Relaxed structures: Cu2O

A uniaxial stress strained Cu2O along [1-100]. Positive strain is tensile. The atoms and the rest of the lattice relaxed, so that the only stress is the imposed one.

Cu2O (R-3m), -1.2% uniaxial strain along [1-100], relaxed in PBEsol (VASP):
{"group": "C2/m", "cell": {"a": 7.839, "b": 6.392, "c": 5.069, "beta": 107.34}, "sites": [["Cu", "2b", 0, 0.5, 0], ["Cu", "2d", 0, 0.5, 0.5], ["Cu", "4f", 0.25, 0.25, 0.5], ["O", "4i", 0.181, 0.5, 0.3256]]}

Cu2O (R-3m), +1.2% uniaxial strain along [1-100], relaxed in PBEsol (VASP):
{"group": "C2/m", "cell": {"a": 7.985, "b": 6.238, "c": 5.055, "beta": 105.58}, "sites": [["Cu", "2b", 0, 0.5, 0], ["Cu", "2d", 0, 0.5, 0.5], ["Cu", "4f", 0.25, 0.25, 0.5], ["O", "4i", 0.1765, 0.5, 0.317]]}

Cu2O (R-3m), +2.4% uniaxial strain along [1-100], relaxed in PBEsol (VASP):
{"group": "C2/m", "cell": {"a": 8.057, "b": 6.153, "c": 5.042, "beta": 104.63}, "sites": [["Cu", "2b", 0, 0.5, 0], ["Cu", "2d", 0, 0.5, 0.5], ["Cu", "4f", 0.25, 0.25, 0.5], ["O", "4i", 0.1746, 0.5, 0.3125]]}

Cu2O (R-3m), +2.4% uniaxial strain along [1-100], other dimensions held, relaxed in PBEsol (VASP):
{"group": "C2/m", "cell": {"a": 7.952, "b": 6.317, "c": 5.126, "beta": 105.22}, "sites": [["Cu", "2b", 0, 0.5, 0], ["Cu", "2d", 0, 0.5, 0.5], ["Cu", "4f", 0.25, 0.25, 0.5], ["O", "4i", 0.1756, 0.5, 0.3186]]}
